Relaxed structures: Mn2CoGe

In Mn2CoGe, one Co atom in 8 was replaced by Cu, Zn or Pt. All runs used one cell of 32 atoms, in which the atoms and the lattice relaxed.

Cu substituting for Co in Mn2CoGe (F-43m), 1 in 8, spin-polarized, relaxed in PBEsol (doubtful):
{"group": "F-43m", "cell": {"a": 11.326}, "sites": [["Co", "4c", 0.25, 0.25, 0.25], ["Co", "24f", 0, 0, 0.25], ["Cu", "4d", 0.25, 0.25, 0.75], ["Ge", "16e", 0.1239, 0.1239, 0.8761], ["Ge", "16e", 0.1246, 0.1246, 0.3754], ["Mn", "4a", 0, 0, 0], ["Mn", "4b", 0, 0, 0.5], ["Mn", "16e", 0.1248, 0.1248, 0.6248], ["Mn", "16e", 0.1252, 0.1252, 0.1252], ["Mn", "24g", 0.0019, 0.25, 0.25]]}

Cu substituting for Co in Mn2CoGe (F-43m), 1 in 8, spin-polarized, relaxed in r2SCAN (doubtful):
{"group": "F-43m", "cell": {"a": 11.923}, "sites": [["Co", "4c", 0.25, 0.25, 0.25], ["Co", "24f", 0, 0, 0.2556], ["Cu", "4d", 0.25, 0.25, 0.75], ["Ge", "16e", 0.1199, 0.1199, 0.8801], ["Ge", "16e", 0.1263, 0.1263, 0.3737], ["Mn", "4a", 0, 0, 0], ["Mn", "4b", 0, 0, 0.5], ["Mn", "16e", 0.123, 0.123, 0.123], ["Mn", "16e", 0.123, 0.123, 0.623], ["Mn", "24g", 0.0005, 0.25, 0.75]]}

Zn substituting for Co in Mn2CoGe (F-43m), 1 in 8, spin-polarized, relaxed in PBEsol (doubtful):
{"group": "F-43m", "cell": {"a": 11.344}, "sites": [["Co", "4c", 0.25, 0.25, 0.25], ["Co", "24f", 0, 0, 0.2507], ["Ge", "16e", 0.1212, 0.1212, 0.8788], ["Ge", "16e", 0.1246, 0.1246, 0.3754], ["Mn", "4a", 0, 0, 0], ["Mn", "4b", 0, 0, 0.5], ["Mn", "16e", 0.1244, 0.1244, 0.6244], ["Mn", "16e", 0.1258, 0.1258, 0.1258], ["Mn", "24g", 0.0007, 0.25, 0.25], ["Zn", "4d", 0.25, 0.25, 0.75]]}

Zn substituting for Co in Mn2CoGe (F-43m), 1 in 8, spin-polarized, relaxed in r2SCAN (doubtful):
{"group": "F-43m", "cell": {"a": 11.74}, "sites": [["Co", "4c", 0.25, 0.25, 0.25], ["Co", "24f", 0, 0, 0.2473], ["Ge", "16e", 0.1213, 0.1213, 0.8787], ["Ge", "16e", 0.1218, 0.1218, 0.3782], ["Mn", "4a", 0, 0, 0], ["Mn", "4b", 0, 0, 0.5], ["Mn", "16e", 0.123, 0.123, 0.623], ["Mn", "16e", 0.1262, 0.1262, 0.1262], ["Mn", "24g", 0.0014, 0.25, 0.25], ["Zn", "4d", 0.25, 0.25, 0.75]]}

Pt substituting for Co in Mn2CoGe (F-43m), 1 in 8, spin-polarized, relaxed in PBEsol (doubtful):
{"group": "F-43m", "cell": {"a": 11.366}, "sites": [["Co", "4c", 0.25, 0.25, 0.25], ["Co", "24f", 0, 0, 0.2509], ["Ge", "16e", 0.1199, 0.1199, 0.8801], ["Ge", "16e", 0.1271, 0.1271, 0.3729], ["Mn", "4a", 0, 0, 0], ["Mn", "4b", 0, 0, 0.5], ["Mn", "16e", 0.1204, 0.1204, 0.6204], ["Mn", "16e", 0.1255, 0.1255, 0.1255], ["Mn", "24g", 0.0015, 0.25, 0.75], ["Pt", "4d", 0.25, 0.25, 0.75]]}

Pt substituting for Co in Mn2CoGe (F-43m), 1 in 8, spin-polarized, relaxed in r2SCAN (doubtful):
{"group": "F-43m", "cell": {"a": 11.893}, "sites": [["Co", "4c", 0.25, 0.25, 0.25], ["Co", "24f", 0, 0, 0.252], ["Ge", "16e", 0.1189, 0.1189, 0.8811], ["Ge", "16e", 0.1256, 0.1256, 0.3744], ["Mn", "4a", 0, 0, 0], ["Mn", "4b", 0, 0, 0.5], ["Mn", "16e", 0.1176, 0.1176, 0.6176], ["Mn", "16e", 0.1238, 0.1238, 0.1238], ["Mn", "24g", 0.0035, 0.25, 0.75], ["Pt", "4d", 0.25, 0.25, 0.75]]}
